Relaxed structures: SbF3

In SbF3, every Sb atom was replaced by P, As or Bi. Each began in the structure of SbF3, and the atoms and the lattice relaxed within its symmetry.

SbF3 (Ama2), relaxed in rev-vdW-DF2 (VASP) (doubtful: two programs disagree under rev-vdW-DF2):
{"group": "Ama2", "cell": {"a": 7.146, "b": 7.301, "c": 4.77}, "sites": [["F", "4b", 0.25, 0.0325, 0.6525], ["F", "8c", 0.0678, 0.1941, 0.2175], ["Sb", "4b", 0.25, 0.2919, 0.5016]]}

SbF3 (Ama2), relaxed in r2SCAN+rVV10 (VASP) (doubtful: it relaxed to a cell whose proportions differ from the given one's by over 8%):
{"group": "Ama2", "cell": {"a": 7.146, "b": 7.216, "c": 4.656}, "sites": [["F", "4b", 0.25, 0.0353, 0.6479], ["F", "8c", 0.0711, 0.2027, 0.217], ["Sb", "4b", 0.25, 0.2963, 0.507]]}

AsF3 (Ama2), relaxed in rev-vdW-DF2 (VASP) (doubtful: two programs disagree under rev-vdW-DF2):
{"group": "Ama2", "cell": {"a": 7.086, "b": 7.356, "c": 4.949}, "sites": [["As", "4b", 0.25, 0.258, 0.4698], ["F", "4b", 0.25, 0.0436, 0.6414], ["F", "8c", 0.0705, 0.1862, 0.2389]]}

AsF3 (Ama2), relaxed in r2SCAN+D3(BJ) (VASP) (doubtful: two programs disagree under rev-vdW-DF2):
{"group": "Ama2", "cell": {"a": 7.131, "b": 7.222, "c": 4.92}, "sites": [["As", "4b", 0.25, 0.2634, 0.4721], ["F", "4b", 0.25, 0.0456, 0.6316], ["F", "8c", 0.0745, 0.1955, 0.2426]]}

BiF3 (Cmcm), relaxed in r2SCAN+rVV10 (VASP):
{"group": "Cmcm", "cell": {"a": 3.782, "b": 7.75, "c": 7.175}, "sites": [["Bi", "4c", 0, 0.2562, 0.25], ["F", "4c", 0, 0.0356, 0.75], ["F", "8f", 0, 0.3394, 0.5724]]}
